Relaxed structures: ZrVF6

In ZrVF6, one Zr atom in 4 was replaced by La or Ta. All runs used one cell of 32 atoms, in which the atoms and the lattice relaxed.

La substituting for Zr in ZrVF6 (I4/mmm), 1 in 4, spin-polarized, relaxed in PBEsol (Quantum ESPRESSO):
{"group": "I4/mmm", "cell": {"a": 8.192, "c": 16.376}, "sites": [["F", "4e", 0, 0, 0.1394], ["F", "4e", 0, 0, 0.378], ["F", "8g", 0, 0.5, 0.1259], ["F", "8i", 0, 0.2713, 0], ["F", "8j", 0, 0.2494, 0.5], ["F", "16n", 0, 0.2521, 0.2548], ["La", "2a", 0, 0, 0], ["V", "4c", 0, 0.5, 0], ["V", "4e", 0, 0, 0.2562], ["Zr", "2b", 0, 0, 0.5], ["Zr", "4d", 0, 0.5, 0.25]]}

Ta substituting for Zr in ZrVF6 (I4/mmm), 1 in 4, spin-polarized, relaxed in PBEsol (Quantum ESPRESSO):
{"group": "I4/mmm", "cell": {"a": 8.059, "c": 16.076}, "sites": [["F", "4e", 0, 0, 0.1216], ["F", "4e", 0, 0, 0.3739], ["F", "8g", 0, 0.5, 0.125], ["F", "8i", 0, 0.2496, 0], ["F", "8j", 0, 0.2498, 0.5], ["F", "16n", 0, 0.2497, 0.2488], ["Ta", "2a", 0, 0, 0], ["V", "4c", 0, 0.5, 0], ["V", "4e", 0, 0, 0.2487], ["Zr", "2b", 0, 0, 0.5], ["Zr", "4d", 0, 0.5, 0.25]]}
